Computed properties of Zr4TaWAu2 (Pmma)

Zr4TaWAu2 was derived from Zr2MoAu (P4/mmm) by replacing Mo by W, then making a 2 + 2 superlattice of W and Ta (110) planes.

The geometry is from r2SCAN (VASP, 450 eV cutoff) under symmetry constraints. Values from PBEsol (GPAW) and the machine-learned potential SevenNet-l3i5 follow a separate relaxation.

Computing times, on virtual CPUs of a shared Intel Xeon server
Method | k-points | One run
r2SCAN (VASP) | 6×5×3 | not given
PBEsol (GPAW) | 6×5×3 | 3.4 min on 8 CPUs
SevenNet-l3i5 | n/a | under 1 s on 1 CPU
One run is the wall time to compute the 16-atom cell from scratch, at fixed geometry with those k-points, plus any analysis of its bands, orbitals and charges, which differs between methods.

The density of states is a broadened average over interpolated bands, and can be 20% or more from the value at the Fermi level itself.

Formation energy (eV/atom): r2SCAN gives −0.268, PBEsol gives −0.278, SevenNet-l3i5 gives −0.226
Volume per atom (Å³): r2SCAN gives 19.67, PBEsol gives 19.08, SevenNet-l3i5 gives 20.31
Bulk modulus (GPa): SevenNet-l3i5 gives 130
Density of states within 0.4 eV of E_F (states/eV per atom): r2SCAN gives 0.86, PBEsol gives 0.90

It has no band gap in r2SCAN. The force field EAM has no result, as it relaxes the crystal to another structure.

At 0 K, SevenNet-l3i5 finds a vibration that is very soft or unstable.

The crystal is orthorhombic, Pmma (No. 51), with a = 4.825 Å, b = 6.753 Å, c = 9.659 Å. Its sites are Zr 4k (1/4, 0.244, 0.370), 4k (3/4, 0.236, 0.122); Ta 2e (1/4, 0, 0.618); W 2e (1/4, 0, 0.126); Au 2f (1/4, 1/2, 0.625), 2f (1/4, 1/2, 0.121).